Relaxed structures: SiO2

A uniaxial stress strained SiO2 along [001]. Positive strain is tensile. The atoms and the rest of the lattice relaxed, so that the only stress is the imposed one.

SiO2 (P41212), -2% uniaxial strain along [001], relaxed in PBEsol (VASP):
{"group": "P4_12_12", "cell": {"a": 5.03, "c": 6.896}, "sites": [["O", "8b", 0.1069, 0.2383, 0.8182], ["Si", "4a", 0.1988, 0.8012, 0.25]]}

SiO2 (P41212), -1% uniaxial strain along [001], relaxed in PBEsol (VASP):
{"group": "P4_12_12", "cell": {"a": 5.039, "c": 6.967}, "sites": [["O", "8b", 0.1028, 0.2393, 0.8208], ["Si", "4a", 0.2011, 0.7989, 0.25]]}

SiO2 (P41212), +1% uniaxial strain along [001], relaxed in PBEsol (VASP):
{"group": "P4_12_12", "cell": {"a": 5.053, "c": 7.107}, "sites": [["O", "8b", 0.0947, 0.2411, 0.8259], ["Si", "4a", 0.2054, 0.7946, 0.25]]}

SiO2 (P41212), +2% uniaxial strain along [001], other dimensions held, relaxed in PBEsol (VASP):
{"group": "P4_12_12", "cell": {"a": 5.047, "c": 7.178}, "sites": [["O", "8b", 0.0924, 0.2416, 0.8278], ["Si", "4a", 0.2068, 0.7932, 0.25]]}
